Relaxed structures: CdS

A uniaxial stress strained CdS along [110]. Positive strain is tensile. The atoms and the rest of the lattice relaxed, so that the only stress is the imposed one.

CdS (F-43m), -2% uniaxial strain along [110], relaxed in r2SCAN (VASP):
{"group": "Imm2", "cell": {"a": 4.077, "b": 4.156, "c": 5.973}, "sites": [["Cd", "2a", 0, 0, 0.0021], ["S", "2b", 0, 0.5, 0.2479]]}

CdS (F-43m), -2% uniaxial strain along [110], relaxed in PBEsol (Quantum ESPRESSO):
{"group": "Imm2", "cell": {"a": 4.043, "b": 4.123, "c": 5.922}, "sites": [["Cd", "2a", 0, 0, 0.0022], ["S", "2b", 0, 0.5, 0.2478]]}

CdS (F-43m), -1% uniaxial strain along [110], relaxed in r2SCAN (VASP):
{"group": "Imm2", "cell": {"a": 4.119, "b": 4.158, "c": 5.929}, "sites": [["Cd", "2a", 0, 0, 0.0011], ["S", "2b", 0, 0.5, 0.2489]]}

CdS (F-43m), -1% uniaxial strain along [110], relaxed in PBEsol (Quantum ESPRESSO):
{"group": "Imm2", "cell": {"a": 4.084, "b": 4.124, "c": 5.878}, "sites": [["Cd", "2a", 0, 0, 0.0011], ["S", "2b", 0, 0.5, 0.2489]]}

CdS (F-43m), +1% uniaxial strain along [110], relaxed in r2SCAN (VASP):
{"group": "Imm2", "cell": {"a": 4.163, "b": 4.202, "c": 5.836}, "sites": [["Cd", "2a", 0, 0, 0.9989], ["S", "2b", 0, 0.5, 0.7511]]}

CdS (F-43m), +2% uniaxial strain along [110], relaxed in r2SCAN (VASP):
{"group": "Imm2", "cell": {"a": 4.166, "b": 4.244, "c": 5.787}, "sites": [["Cd", "2a", 0, 0, 0.9979], ["S", "2b", 0, 0.5, 0.7521]]}

CdS (F-43m), +2% uniaxial strain along [110], other dimensions held, relaxed in r2SCAN (VASP):
{"group": "Imm2", "cell": {"a": 4.16, "b": 4.244, "c": 5.884}, "sites": [["Cd", "2a", 0, 0, 0.9979], ["S", "2b", 0, 0.5, 0.7521]]}

CdS (F-43m), +2% uniaxial strain along [110], other dimensions held, relaxed in PBEsol (Quantum ESPRESSO):
{"group": "Imm2", "cell": {"a": 4.126, "b": 4.208, "c": 5.834}, "sites": [["Cd", "2a", 0, 0, 0.9979], ["S", "2b", 0, 0.5, 0.7521]]}
